Relaxed structures: LiCuSc2Se4

In LiCuSc2Se4, every Se atom was replaced by S or Te. Each began in the structure of LiCuSc2Se4, and the atoms and the lattice relaxed within its symmetry.

LiCuSc2Se4 (I-42m), relaxed in LDA (our DFT code):
{"group": "I-42m", "cell": {"a": 5.807, "c": 11.197}, "sites": [["Cu", "2b", 0, 0, 0.5], ["Li", "2a", 0, 0, 0], ["Sc", "4d", 0, 0.5, 0.25], ["Se", "8i", 0.2417, 0.2417, 0.6178]]}

LiCuSc2Se4 (I-42m), relaxed in HSE12 (our DFT code):
{"group": "I-42m", "cell": {"a": 5.932, "c": 11.551}, "sites": [["Cu", "2b", 0, 0, 0.5], ["Li", "2a", 0, 0, 0], ["Sc", "4d", 0, 0.5, 0.25], ["Se", "8i", 0.2444, 0.2444, 0.6213]]}

LiCuSc2Se4 (I-42m), relaxed in optB88-vdW (CP2K):
{"group": "I-42m", "cell": {"a": 5.932, "c": 11.587}, "sites": [["Cu", "2b", 0, 0, 0.5], ["Li", "2a", 0, 0, 0], ["Sc", "4d", 0, 0.5, 0.25], ["Se", "8i", 0.2451, 0.2451, 0.6203]]}

LiCuSc2S4 (I-42m), relaxed in PBEsol (VASP):
{"group": "I-42m", "cell": {"a": 5.634, "c": 10.679}, "sites": [["Cu", "2b", 0, 0, 0.5], ["Li", "2a", 0, 0, 0], ["S", "8i", 0.2408, 0.2408, 0.6188], ["Sc", "4d", 0, 0.5, 0.25]]}

LiCuSc2S4 (I-42m), relaxed in r2SCAN (our DFT code):
{"group": "I-42m", "cell": {"a": 5.673, "c": 10.812}, "sites": [["Cu", "2b", 0, 0, 0.5], ["Li", "2a", 0, 0, 0], ["S", "8i", 0.2412, 0.2412, 0.6199], ["Sc", "4d", 0, 0.5, 0.25]]}

LiCuSc2S4 (I-42m), relaxed in LDA (our DFT code):
{"group": "I-42m", "cell": {"a": 5.566, "c": 10.549}, "sites": [["Cu", "2b", 0, 0, 0.5], ["Li", "2a", 0, 0, 0], ["S", "8i", 0.2412, 0.2412, 0.6177], ["Sc", "4d", 0, 0.5, 0.25]]}

LiCuSc2S4 (I-42m), relaxed in HSE12 (our DFT code):
{"group": "I-42m", "cell": {"a": 5.682, "c": 10.868}, "sites": [["Cu", "2b", 0, 0, 0.5], ["Li", "2a", 0, 0, 0], ["S", "8i", 0.2445, 0.2445, 0.6217], ["Sc", "4d", 0, 0.5, 0.25]]}

LiCuSc2S4 (I-42m), relaxed in optB88-vdW (CP2K):
{"group": "I-42m", "cell": {"a": 5.674, "c": 10.878}, "sites": [["Cu", "2b", 0, 0, 0.5], ["Li", "2a", 0, 0, 0], ["S", "8i", 0.2442, 0.2442, 0.6205], ["Sc", "4d", 0, 0.5, 0.25]]}

LiCuSc2Te4 (I-42m), relaxed in PBEsol (VASP):
{"group": "I-42m", "cell": {"a": 6.316, "c": 12.427}, "sites": [["Cu", "2b", 0, 0, 0.5], ["Li", "2a", 0, 0, 0], ["Sc", "4d", 0, 0.5, 0.25], ["Te", "8i", 0.2384, 0.2384, 0.6172]]}

LiCuSc2Te4 (I-42m), relaxed in r2SCAN (our DFT code):
{"group": "I-42m", "cell": {"a": 6.383, "c": 12.563}, "sites": [["Cu", "2b", 0, 0, 0.5], ["Li", "2a", 0, 0, 0], ["Sc", "4d", 0, 0.5, 0.25], ["Te", "8i", 0.2384, 0.2384, 0.6185]]}

LiCuSc2Te4 (I-42m), relaxed in LDA (our DFT code):
{"group": "I-42m", "cell": {"a": 6.231, "c": 12.284}, "sites": [["Cu", "2b", 0, 0, 0.5], ["Li", "2a", 0, 0, 0], ["Sc", "4d", 0, 0.5, 0.25], ["Te", "8i", 0.239, 0.239, 0.6165]]}

LiCuSc2Te4 (I-42m), relaxed in HSE12 (our DFT code):
{"group": "I-42m", "cell": {"a": 6.38, "c": 12.622}, "sites": [["Cu", "2b", 0, 0, 0.5], ["Li", "2a", 0, 0, 0], ["Sc", "4d", 0, 0.5, 0.25], ["Te", "8i", 0.2412, 0.2412, 0.6195]]}

LiCuSc2Te4 (I-42m), relaxed in optB88-vdW (CP2K):
{"group": "I-42m", "cell": {"a": 6.37, "c": 12.671}, "sites": [["Cu", "2b", 0, 0, 0.5], ["Li", "2a", 0, 0, 0], ["Sc", "4d", 0, 0.5, 0.25], ["Te", "8i", 0.243, 0.243, 0.6192]]}

LiCuSc2S4 (I-42m), held on the lattice of LiCuSc2Se4, relaxed in HSE06 (our DFT code):
{"group": "I-42m", "cell": {"a": 5.934, "c": 11.551}, "sites": [["Cu", "2b", 0, 0, 0.5], ["Li", "2a", 0, 0, 0], ["S", "8i", 0.2374, 0.2374, 0.6304], ["Sc", "4d", 0, 0.5, 0.25]]}

LiCuSc2S4 (I-42m), held on the lattice of LiCuSc2Se4, relaxed in PBEsol (VASP):
{"group": "I-42m", "cell": {"a": 5.884, "c": 11.349}, "sites": [["Cu", "2b", 0, 0, 0.5], ["Li", "2a", 0, 0, 0], ["S", "8i", 0.2309, 0.2309, 0.6273], ["Sc", "4d", 0, 0.5, 0.25]]}

LiCuSc2S4 (I-42m), held on the lattice of LiCuSc2Se4, relaxed in r2SCAN (our DFT code):
{"group": "I-42m", "cell": {"a": 5.924, "c": 11.476}, "sites": [["Cu", "2b", 0, 0, 0.5], ["Li", "2a", 0, 0, 0], ["S", "8i", 0.233, 0.233, 0.6283], ["Sc", "4d", 0, 0.5, 0.25]]}

LiCuSc2S4 (I-42m), held on the lattice of LiCuSc2Se4, relaxed in LDA (our DFT code):
{"group": "I-42m", "cell": {"a": 5.807, "c": 11.198}, "sites": [["Cu", "2b", 0, 0, 0.5], ["Li", "2a", 0, 0, 0], ["S", "8i", 0.2307, 0.2307, 0.626], ["Sc", "4d", 0, 0.5, 0.25]]}

LiCuSc2S4 (I-42m), held on the lattice of LiCuSc2Se4, relaxed in HSE12 (our DFT code):
{"group": "I-42m", "cell": {"a": 5.931, "c": 11.551}, "sites": [["Cu", "2b", 0, 0, 0.5], ["Li", "2a", 0, 0, 0], ["S", "8i", 0.2382, 0.2382, 0.6307], ["Sc", "4d", 0, 0.5, 0.25]]}

LiCuSc2S4 (I-42m), held on the lattice of LiCuSc2Se4, relaxed in optB88-vdW (CP2K):
{"group": "I-42m", "cell": {"a": 5.933, "c": 11.587}, "sites": [["Cu", "2b", 0, 0, 0.5], ["Li", "2a", 0, 0, 0], ["S", "8i", 0.236, 0.236, 0.629], ["Sc", "4d", 0, 0.5, 0.25]]}
